USTe (P4/nmm)

USTe was modelled from UOTe (P4/nmm) by replacing O by S.

We optimised the atoms and lattice with plane-wave PBEsol in VASP, keeping the symmetry. For comparison we relaxed it with the machine-learned potential SevenNet-l3i5.

Computing times, on virtual CPUs of a shared Intel Xeon server
Method | k-points | One run
PBEsol (VASP) | 10×10×5 | 2.5 min on 4 CPUs
r2SCAN-L (VASP) | 10×10×5 | 17 min on 4 CPUs
r2SCAN (VASP) | 10×10×5 | 2 min on 16 CPUs
HSE06 (VASP) | 6×6×3 | 75 min on 16 CPUs
SevenNet-l3i5 | n/a | under 1 s on 1 CPU
One run is the wall time to compute the 6-atom cell from scratch, at fixed geometry with those k-points, plus any analysis of its bands, orbitals and charges, which differs between methods.

The formation energy's elemental references include the S8 molecule. In compounds of U, Np and Pu the orbital moment opposes the spin and is usually the larger, so a spin moment doesn't compare with a measured moment. Several 5f metals to which DFT gives moments, such as δ-Pu and UAl2, really have no magnetic order. Spin-orbit coupling is left out of the properties listed below, though it is strong in a 5f shell. PBEsol: Without a Hubbard U, the 5f levels lie too near the Fermi level, and PBEsol's volumes for magnetic 5f compounds are typically 4 to 5% below the measured ones. Bulk USTe (USTe) was computed with parallel spins. At its relaxed geometry under PBEsol, one antiparallel start ends about 95 meV per magnetic atom higher, and no other order was tried.

{"space_group": "P4/nmm (No. 129, origin choice 1)", "abc_angstrom": [4.268, 4.268, 7.715], "angles": [90, 90, 90], "sites": [["S", "2a", 0, 0, 0], ["Te", "2c", 0, 0.5, 0.3749], ["U", "2c", 0.5, 0, 0.2102]]}

Method | Formation energy (eV/atom) | Spin moment per atom (μB) | Volume per atom (Å³) | Bulk modulus (GPa)
PBEsol | −0.989 | 0.67 | 23.43 | n/a
SevenNet-l3i5 | −1.051 | n/a | 25.64 | 72

It has no band gap in PBEsol, and the states at the Fermi level are mainly U f. r2SCAN in the program VASP disagrees on the formation energy, giving −1.395 eV/atom.

At 0 K, SevenNet-l3i5 finds no imaginary vibration in a supercell of 24 atoms.